Relaxed structures: CoPtSi2

Films of CoPtSi2 with (001) faces were cut to different thicknesses. Each has the bulk's composition, and bare surfaces. Indices refer to the conventional cell of the ordered crystal (P21). The in-plane lattice was held at the bulk's, and all atoms relaxed.

The (001) surface of CoPtSi2 (P21), 4.8 Å film, relaxed in PBE (VASP):
8
Lattice="4.5862 0 0 0 4.6754 0 0 0 17.0343" pbc="T T F"
Si 4.261 1.884 7.11
Pt 2.006 2.784 7.076
Si 1.916 0.435 7.595
Co 4.288 4.248 7.787
Co 0.553 1.91 9.247
Si 2.925 2.772 9.439
Si 0.58 4.222 9.925
Pt 2.835 0.446 9.958

The (001) surface of CoPtSi2 (P21), 9.6 Å film, relaxed in PBE (VASP):
16
Lattice="4.5862 0 0 0 4.6754 0 0 0 21.8243" pbc="T T F"
Si 1.193 0.459 6.63
Pt 1.781 2.779 6.983
Si 3.854 1.767 7.486
Co 4.108 4.11 8.138
Si 1.73 4.09 8.963
Co 0.782 1.621 9.191
Si 4.058 3.131 10.305
Pt 3.188 0.743 10.508
Pt 1.78 3.081 11.316
Si 0.909 0.794 11.52
Co 4.186 3.959 12.633
Si 3.238 1.753 12.861
Co 0.86 1.772 13.687
Si 1.113 4.105 14.339
Pt 3.187 0.441 14.842
Si 3.775 2.797 15.195

The (001) surface of CoPtSi2 (P21), 14.4 Å film, relaxed in PBE (VASP):
24
Lattice="4.5862 0 0 0 4.6754 0 0 0 26.6143" pbc="T T F"
Si 1.279 0.423 6.609
Pt 1.839 2.739 6.996
Si 3.948 1.754 7.453
Co 4.158 4.096 8.159
Si 1.779 4.087 8.95
Co 0.824 1.625 9.237
Si 4.071 3.118 10.279
Pt 3.205 0.732 10.566
Pt 1.795 3.086 11.407
Si 0.881 0.775 11.499
Si 3.319 1.67 12.924
Co 4.127 3.949 12.893
Co 0.968 1.611 13.721
Si 1.776 4.007 13.691
Si 4.215 3.113 15.116
Pt 3.3 0.748 15.207
Pt 1.89 3.069 16.049
Si 1.024 0.78 16.335
Co 4.271 3.962 17.377
Si 3.317 1.749 17.664
Co 0.937 1.758 18.455
Si 1.147 4.092 19.161
Pt 3.256 0.401 19.619
Si 3.816 2.761 20.005
